Relaxed structures: WMo2Cr

In WMo2Cr, one Cr atom in 8 was replaced by V or Fe. All runs used one cell of 32 atoms, in which the atoms and the lattice relaxed.

V substituting for Cr in WMo2Cr (P4/mmm), 1 in 8, relaxed in r2SCAN:
{"group": "I4/mmm", "cell": {"a": 8.75, "c": 12.349}, "sites": [["Cr", "2b", 0, 0, 0.5], ["Cr", "4c", 0, 0.5, 0], ["Cr", "8h", 0.2496, 0.2496, 0.5], ["Mo", "16n", 0, 0.2495, 0.38], ["Mo", "16n", 0, 0.2512, 0.1209], ["V", "2a", 0, 0, 0], ["W", "4d", 0, 0.5, 0.25], ["W", "4e", 0, 0, 0.2503], ["W", "8f", 0.25, 0.25, 0.25]]}

V substituting for Cr in WMo2Cr (P4/mmm), 1 in 8, relaxed in PBEsol:
{"group": "I4/mmm", "cell": {"a": 8.697, "c": 12.275}, "sites": [["Cr", "2b", 0, 0, 0.5], ["Cr", "4c", 0, 0.5, 0], ["Cr", "8h", 0.2496, 0.2496, 0.5], ["Mo", "16n", 0, 0.2496, 0.38], ["Mo", "16n", 0, 0.251, 0.1208], ["V", "2a", 0, 0, 0], ["W", "4d", 0, 0.5, 0.25], ["W", "4e", 0, 0, 0.2503], ["W", "8f", 0.25, 0.25, 0.25]]}

V substituting for Cr in WMo2Cr (P4/mmm), 1 in 8, relaxed in r2SCAN+rVV10:
{"group": "I4/mmm", "cell": {"a": 8.729, "c": 12.32}, "sites": [["Cr", "2b", 0, 0, 0.5], ["Cr", "4c", 0, 0.5, 0], ["Cr", "8h", 0.2496, 0.2496, 0.5], ["Mo", "16n", 0, 0.2496, 0.3801], ["Mo", "16n", 0, 0.2512, 0.1208], ["V", "2a", 0, 0, 0], ["W", "4d", 0, 0.5, 0.25], ["W", "4e", 0, 0, 0.2503], ["W", "8f", 0.25, 0.25, 0.25]]}

Fe substituting for Cr in WMo2Cr (P4/mmm), 1 in 8, spin-polarized, relaxed in r2SCAN (doubtful: the cells may be in different spin or electronic states, so their differences needn't come from the stated change):
{"group": "I4/mmm", "cell": {"a": 8.765, "c": 12.325}, "sites": [["Cr", "2b", 0, 0, 0.5], ["Cr", "4c", 0, 0.5, 0], ["Cr", "8h", 0.2497, 0.2497, 0.5], ["Fe", "2a", 0, 0, 0], ["Mo", "16n", 0, 0.2492, 0.3793], ["Mo", "16n", 0, 0.2516, 0.121], ["W", "4d", 0, 0.5, 0.25], ["W", "4e", 0, 0, 0.2486], ["W", "8f", 0.25, 0.25, 0.25]]}

Fe substituting for Cr in WMo2Cr (P4/mmm), 1 in 8, spin-polarized, relaxed in PBEsol:
{"group": "I4/mmm", "cell": {"a": 8.697, "c": 12.242}, "sites": [["Cr", "2b", 0, 0, 0.5], ["Cr", "4c", 0, 0.5, 0], ["Cr", "8h", 0.2498, 0.2498, 0], ["Fe", "2a", 0, 0, 0], ["Mo", "16n", 0, 0.2495, 0.3797], ["Mo", "16n", 0, 0.2514, 0.1202], ["W", "4d", 0, 0.5, 0.25], ["W", "4e", 0, 0, 0.2483], ["W", "8f", 0.25, 0.25, 0.25]]}

Fe substituting for Cr in WMo2Cr (P4/mmm), 1 in 8, spin-polarized, relaxed in r2SCAN+rVV10 (doubtful: the cells may be in different spin or electronic states, so their differences needn't come from the stated change):
{"group": "I4/mmm", "cell": {"a": 8.741, "c": 12.295}, "sites": [["Cr", "2b", 0, 0, 0.5], ["Cr", "4c", 0, 0.5, 0], ["Cr", "8h", 0.2499, 0.2499, 0.5], ["Fe", "2a", 0, 0, 0], ["Mo", "16n", 0, 0.2493, 0.3794], ["Mo", "16n", 0, 0.2516, 0.1208], ["W", "4d", 0, 0.5, 0.25], ["W", "4e", 0, 0, 0.2486], ["W", "8f", 0.25, 0.25, 0.25]]}
